Crystal record: CsRbSn2Br6 (P4/mmm)

The starting structure is that of CsSnI3 (Pm-3m), with half of the Cs replaced by Rb and I replaced by Br in one ordered arrangement.

Method
We optimised the atoms and lattice with plane-wave PBE in VASP, keeping the symmetry. We then ran the hybrid HSE06@PBE (GPAW) on the result. For comparison we relaxed it with the machine-learned potential PET-OMat-S.

Computing times, on virtual CPUs of a shared server
Method | k-points | One run
PBE (VASP) | 4×4×2 | not given
LAK (VASP) | 4×4×2 | not given
HSE06@PBE (GPAW) | 3×3×1 | 49 s on 4 CPUs
PET-OMat-S | n/a | 2.5 s on 1 CPU
One run is the wall time to compute the 10-atom cell from scratch, at fixed geometry with those k-points, plus any analysis of its bands, orbitals and charges, which differs between methods.

A machine-learned potential finds that this structure, once disturbed, distorts and gains at least 21 meV per atom. The formation energy's elemental references include the Br2 molecule.

Structure
The crystal is tetragonal (P4/mmm). Its primitive cell in JSON:
{"lattice_angstrom": [[5.8959, 0.0, 0.0], [0.0, 5.8959, 0.0], [0.0, 0.0, 11.7932]], "species": ["Br", "Br", "Br", "Br", "Br", "Br", "Rb", "Sn", "Sn", "Cs"], "fractional": [[0.0, 0.0, 0.0], [0.0, 0.5, 0.7443], [0.5, 0.0, 0.7443], [0.0, 0.0, 0.5], [0.0, 0.5, 0.2557], [0.5, 0.0, 0.2557], [0.5, 0.5, 0.5], [0.0, 0.0, 0.7485], [0.0, 0.0, 0.2515], [0.5, 0.5, 0.0]]}

Properties
Property | PBE | HSE06@PBE | PET-OMat-S
Band gap (eV) | 0.66 | 1.05 | n/a
Formation energy (eV/atom) | −1.287 | n/a | −1.341
Volume per atom (Å³) | 41.00 | n/a | 40.84
Bulk modulus (GPa) | n/a | n/a | 19

In PBE the gap is direct; the valence edge is mainly Br p and Sn s; the conduction edge is mainly Sn p. Local-orbital LDA in the program CP2K disagrees on the band gap, giving 0.26 eV.

Stability
At 0 K, PET-OMat-S finds a vibration that is very soft or unstable.